Relaxed structures: SnS

Films of SnS with (110) faces were cut to different thicknesses. Each has the bulk's composition, and bare surfaces. The in-plane lattice was held at the bulk's, and all atoms relaxed.

SnS (Pnma), relaxed in PBE (Quantum ESPRESSO):
{"group": "Pnma", "cell": {"a": 11.473, "b": 4.025, "c": 4.424}, "sites": [["S", "4c", 0.1504, 0.75, 0.521], ["Sn", "4c", 0.122, 0.25, 0.1254]]}

SnS (Pnma), relaxed in MS2 (VASP):
{"group": "Pnma", "cell": {"a": 11.097, "b": 3.964, "c": 4.358}, "sites": [["S", "4c", 0.1493, 0.75, 0.5131], ["Sn", "4c", 0.1164, 0.25, 0.1156]]}

The (110) surface of SnS (Pnma), 3.8 Å film, relaxed in PBE (Quantum ESPRESSO):
8
Lattice="12.1565 0 0 0 4.4267 0 0 0 15.8789" pbc="T T F"
S 1.113 2.213 6.496
Sn 6.05 2.214 7.175
S 8.659 2.214 7.169
Sn 12.042 4.426 7.432
Sn 2.794 2.213 8.447
S 6.176 0.001 8.71
Sn 8.785 0.001 8.704
S 1.566 4.426 9.382

The (110) surface of SnS (Pnma), 3.8 Å film, relaxed in MS2 (VASP):
8
Lattice="11.7857 0 0 0 4.3569 0 0 0 15.8789" pbc="T T F"
S 1.029 2.179 6.527
Sn 5.835 2.178 7.129
S 8.434 2.178 7.22
Sn 11.613 0 7.488
Sn 2.77 2.179 8.391
S 5.949 0 8.659
Sn 8.548 0 8.75
S 1.568 0 9.352

The (110) surface of SnS (Pnma), 5.7 Å film, relaxed in PBE (Quantum ESPRESSO):
12
Lattice="12.1565 0 0 0 4.4267 0 0 0 17.7743" pbc="T T F"
S 0.597 2.069 6.645
Sn 6.666 2.363 6.742
Sn 2.782 2.079 7.645
S 8.923 2.304 7.564
Sn 11.727 3.972 8.243
S 5.946 0.186 8.407
S 2.131 4.241 9.368
Sn 8.507 0.454 9.531
Sn 5.295 2.347 10.13
S 11.311 2.123 10.21
Sn 1.411 2.064 11.033
S 7.48 2.358 11.129

The (110) surface of SnS (Pnma), 5.7 Å film, relaxed in MS2 (VASP):
12
Lattice="11.7857 0 0 0 4.3569 0 0 0 17.7743" pbc="T T F"
S 0.584 2.102 6.731
Sn 6.383 2.254 6.728
S 8.638 2.213 7.521
Sn 2.767 2.134 7.691
Sn 11.343 3.969 8.317
S 5.735 0.108 8.383
S 2.096 4.249 9.391
Sn 8.274 0.388 9.458
Sn 5.064 2.223 10.083
S 10.978 2.144 10.253
Sn 1.448 2.103 11.046
S 7.247 2.255 11.044

The (110) surface of SnS (Pnma), 7.6 Å film, relaxed in PBE (Quantum ESPRESSO):
16
Lattice="12.1565 0 0 0 4.4267 0 0 0 19.6698" pbc="T T F"
S 0.69 2.213 6.594
Sn 6.31 2.213 6.768
S 8.803 2.213 7.365
Sn 2.915 2.213 7.835
Sn 11.953 0 7.917
S 6.007 0 8.333
Sn 8.588 0 8.943
S 2.096 0 9.188
S 11.379 2.213 10.482
Sn 4.888 2.213 10.727
S 7.468 2.213 11.336
Sn 10.561 0 11.835
Sn 1.523 2.213 11.753
S 4.673 0 12.305
Sn 7.166 0 12.902
S 0.629 0 13.075

The (110) surface of SnS (Pnma), 7.6 Å film, relaxed in MS2 (VASP):
16
Lattice="11.7857 0 0 0 4.3569 0 0 0 19.6698" pbc="T T F"
S 0.703 2.178 6.67
Sn 6.059 2.178 6.813
S 8.554 2.178 7.405
Sn 11.559 0 7.949
Sn 2.906 2.178 7.935
S 5.822 0 8.387
Sn 8.393 0 8.963
S 2.03 0 9.243
S 11.035 2.178 10.427
Sn 4.671 2.178 10.707
S 7.243 2.178 11.283
Sn 10.159 0 11.735
Sn 1.506 2.178 11.721
S 4.51 0 12.265
Sn 7.005 0 12.857
S 0.576 0 13

The (110) surface of SnS (Pnma), 9.5 Å film, relaxed in PBE (Quantum ESPRESSO):
20
Lattice="12.1565 0 0 0 4.4267 0 0 0 21.5652" pbc="T T F"
S 0.531 2.033 6.686
Sn 6.537 2.406 6.736
S 8.887 2.334 7.469
Sn 2.791 1.992 7.657
Sn 11.766 3.94 8.221
S 5.975 0.107 8.335
S 2.146 4.318 9.237
Sn 8.529 0.494 9.305
Sn 5.119 2.751 10.296
S 11.424 2.139 10.425
S 7.45 2.287 11.14
Sn 1.598 1.676 11.269
S 4.571 0.109 12.328
Sn 10.345 3.933 12.26
S 0.743 4.32 13.23
Sn 7.108 0.487 13.344
Sn 3.926 2.435 13.909
S 9.986 2.093 14.096
Sn 0.18 2.021 14.829
S 6.186 2.393 14.879

The (110) surface of SnS (Pnma), 9.5 Å film, relaxed in MS2 (VASP):
20
Lattice="11.7857 0 0 0 4.3569 0 0 0 21.5652" pbc="T T F"
S 0.554 2.065 6.763
Sn 6.29 2.313 6.793
S 8.63 2.24 7.52
Sn 2.795 2.012 7.736
Sn 11.385 3.939 8.268
S 5.782 0.05 8.39
Sn 8.327 0.416 9.34
S 2.099 4.305 9.283
Sn 4.908 2.635 10.289
S 11.077 2.156 10.434
S 7.222 2.201 11.131
Sn 1.605 1.722 11.276
Sn 9.971 3.941 12.225
S 4.414 0.052 12.282
S 0.731 4.307 13.176
Sn 6.913 0.418 13.297
Sn 3.718 2.345 13.829
S 9.668 2.117 14.046
Sn 0.223 2.044 14.772
S 5.959 2.292 14.802
